Crystal record: InGa3Tl2P6 (P-4m2)

This crystal was modelled from InGa3Al2P6 (P-4m2; itself made from GaAlP2 by substitution) by replacing Al by Tl.

Method
VASP relaxed the cell in PBEsol, with PBE PAW potentials (P, Ga_d, In_d, Tl_d), a 520 eV cutoff, Gaussian smearing of 0.1 eV. That geometry also served for the hybrid PBE0@PBE (GPAW) and MS2 (GPAW). A copy was also relaxed with the machine-learned potential PET-OMAD-S.

Computing times, on virtual CPUs of a shared server
Method | k-points | One run
PBEsol (VASP) | 8×8×2 | not given
MS2 (GPAW) | 8×8×2 | 4.1 min on 8 CPUs
PBE0@PBE (GPAW) | 4×4×1 | 1.8 min on 2 CPUs
PET-OMAD-S | n/a | under 1 s on 1 CPU
One run is the wall time to compute the 12-atom cell from scratch, at fixed geometry with those k-points, plus any analysis of its bands, orbitals and charges, which differs between methods.

Spin-orbit coupling is left out of the properties listed below, though the crystal holds Tl. The formation energy's elemental references include orthorhombic P.

Structure
The crystal is tetragonal, P-4m2 (No. 115), with a = 4.011 Å, c = 17.225 Å. Its sites are Tl 2f (1/2, 1/2, 0.1679); P 2g (0, 1/2, 0.2609), 2g (1/2, 0, 0.0748), 2g (1/2, 0, 0.4109); Ga 2e (0, 0, 0.3356), 1a (0, 0, 0); In 1c (1/2, 1/2, 1/2). Tl has 4 P at 2.57 Å; In has 4 P at 2.53 Å; Ga has 4 P at 2.38 to 2.39 Å.

Properties
Property | Method and value
Band gap (eV) | PBEsol gives 0.33, PBE0@PBE gives 1.76, MS2 gives 0.82
Formation energy (eV/atom) | PBEsol gives −0.134, PET-OMAD-S gives −0.130
Volume per atom (Å³) | PBEsol gives 23.09, PET-OMAD-S gives 23.15
Bulk modulus (GPa) | PET-OMAD-S gives 67
Harmonic-mean electron mass (m_e) | PBEsol gives 0.035
Harmonic-mean hole mass (m_e) | PBEsol gives 0.08

In PBEsol the gap is direct; the valence edge is mainly P p; the conduction edge is mainly P s and Ga s.

Stability
At 0 K, PET-OMAD-S finds no imaginary vibration in a supercell of 48 atoms.